Computed properties of SrMgGa (Pnma)

This crystal was derived from SrMgSn (Pnma) by replacing Sn by Ga.

The geometry is from r2SCAN (VASP, 450 eV cutoff) under symmetry constraints. Single-point runs followed with the hybrid HSE06 (VASP). Values from PBEsol (Quantum ESPRESSO) and the machine-learned potential PET-OMat-S follow a separate relaxation.

Computing times, on virtual CPUs of a shared Intel Xeon server
Method | k-points | One run
r2SCAN (VASP) | 4×7×4 | not given
r2SCAN (GPAW) | 4×7×4 | 17 min on 8 CPUs
PBEsol (Quantum ESPRESSO) | 4×7×4 | not given
SCAN+rVV10 (VASP) | 4×7×4 | not given
LAK (VASP) | 4×7×4 | not given
HSE06 (VASP) | 4×6×4 | not given
HSEsol (VASP) | 4×6×4 | not given
PET-OMat-S | n/a | under 1 s on 1 CPU
One run is the wall time to compute the 12-atom cell from scratch, at fixed geometry with those k-points, plus any analysis of its bands, orbitals and charges, which differs between methods. HSE06 (VASP) takes its exact exchange from every second k-point along each axis. HSEsol (VASP) takes its exact exchange from every second k-point along each axis.

HSE06 tends to make a metal's bands too wide and its moments too large, so a GGA is often nearer to measurement. The density of states is a broadened average over interpolated bands, and can be 20% or more from the value at the Fermi level itself.

Orthorhombic, Pnma (No. 62), with a = 7.972 Å, b = 4.779 Å, c = 8.568 Å
Mg 4c (0.150, 1/4, 0.435)
Sr 4c (0.010, 1/4, 0.815)
Ga 4c (0.291, 1/4, 0.109)

Method | Formation energy (eV/atom) | Volume per atom (Å³) | Bulk modulus (GPa) | Density of states within 0.4 eV of E_F (states/eV per atom)
r2SCAN | −0.359 | 27.20 | n/a | 0.65
HSE06 | n/a | n/a | n/a | 0.53
PBEsol | −0.321 | 26.49 | n/a | 0.70
PET-OMat-S | −0.314 | 27.93 | 31 | n/a

It has no band gap in r2SCAN, and the states at the Fermi level are mainly Ga p and Sr d. It has none in HSE06 or HSEsol either.

At 0 K, PET-OMat-S finds no imaginary vibration in a supercell of 24 atoms.